Computed properties of Rh2CuNi3 (Cmmm)

Rh2CuNi3 was modelled from Rh2CuAl3 (Cmmm) by replacing Al by Ni.

Method
Structure relaxed by r2SCAN in our DFT code. Also run on that structure: LDA (VASP). Relaxed separately: PBEsol (our DFT code) and the machine-learned potential PET-OMat-S.

Computing times, on virtual CPUs of a shared AMD EPYC server
Method | k-points | One run
r2SCAN (our DFT code) | 10×10×14 | 1.8 min on 2 CPUs
PBEsol (our DFT code) | 10×10×14 | 2.1 min on 1 CPU
LDA (VASP) | 10×10×14 | not given
r2SCAN+rVV10 (our DFT code) | 10×10×14 | 1.8 min on 2 CPUs
PET-OMat-S | n/a | under 1 s on 1 CPU
One run is the wall time to compute the 6-atom cell from scratch, at fixed geometry with those k-points, plus any analysis of its bands, orbitals and charges, which differs between methods.

A machine-learned potential finds that this structure, once disturbed, distorts and gains at least 58 meV per atom. r2SCAN tends to overstate a metal's moments. The density of states is a broadened average over interpolated bands, and can be 20% or more from the value at the Fermi level itself. The spins were started parallel, and another order may lie lower.

Structure
The crystal is orthorhombic (Cmmm). Its primitive cell in extended XYZ format, in Å:
6
Lattice="2.1055 -6.3331 0 2.1055 6.3331 0 0 0 2.7034" pbc="T T T"
Ni 2.105 0 1.352
Ni 2.105 -4.384 1.352
Ni 2.105 4.384 1.352
Cu 0 0 0
Rh 2.105 -2.225 0
Rh 2.105 2.225 0

Properties
Property | r2SCAN | PBEsol | PET-OMat-S | LDA
Formation energy (eV/atom) | 0.112 | 0.126 | 0.111 | n/a
Spin moment per atom (μB) | 0.71 | 0.25 | n/a | 0.16
Volume per atom (Å³) | 12.02 | 11.70 | 12.16 | n/a
Density of states at E_F (states/eV per atom) | 1.07 | 1.71 | n/a | 1.86
Highest phonon at Γ (cm⁻¹) | 293 | 294 | 276 | n/a

It has no band gap in r2SCAN, and the states at the Fermi level are mainly Ni d and Rh d. The hybrid HSE06 in our DFT code has no result, as it relaxes the crystal to another structure.

Stability
At 0 K, r2SCAN finds it unstable, with imaginary vibration at the zone centre (down to 80i cm⁻¹). In r2SCAN it is unstable against its elements.